Monoclinic In3AlB2N6 from first principles

This crystal was derived from Ga3AlB2N6 (Cm; itself made from BN by substitution) by replacing Ga by In.

Method
rev-vdW-DF2: plane-wave DFT (VASP), gave the structure

Computing times, on virtual CPUs of a shared server
Method | k-points | One run
rev-vdW-DF2 (VASP) | 9×9×9 | 3.4 min on 8 CPUs
One run is the wall time to compute the 12-atom cell from scratch, at fixed geometry with those k-points, plus any analysis of its bands, orbitals and charges, which differs between methods.

An atom moved by 0.9 Å as the cell relaxed, so its bonds may not be those that it was built with. The cell's proportions changed by 32% as it relaxed.

Structure
data_In3AlB2N6
_symmetry_space_group_name_H-M 'Cm'
_symmetry_Int_Tables_number 8
_cell_length_a 12.382
_cell_length_b 2.969
_cell_length_c 8.955
_cell_angle_alpha 90
_cell_angle_beta 117.23
_cell_angle_gamma 90
loop_
_atom_site_label
_atom_site_fract_x
_atom_site_fract_y
_atom_site_fract_z
B1 0.9696 0 0.3892
B2 0.3054 0 0.7195
N1 0.3934 0 0.8882
N2 0.4574 0 0.3005
N3 0.184 0 0.21
N4 0.0176 0 0.564
N5 0.7496 0 0.6364
N6 0.6548 0 0.9036
Al1 0.6014 0 0.6739
In1 0.035 0 0.964
In2 0.2958 0 0.0572
In3 0.6694 0 0.3602

Al has 4 N at 1.82 to 2.01 Å; B has 3 N at 1.40 to 1.66 Å.

Properties
Property | rev-vdW-DF2
Band gap (eV) | 0.02
Formation energy (eV/atom) | −0.242
Volume per atom (Å³) | 12.20

The rev-vdW-DF2 gap is so narrow that the bands may be crossed or inverted. Local-orbital LDA in the program SIESTA disagrees on the formation energy, giving −0.600 eV/atom.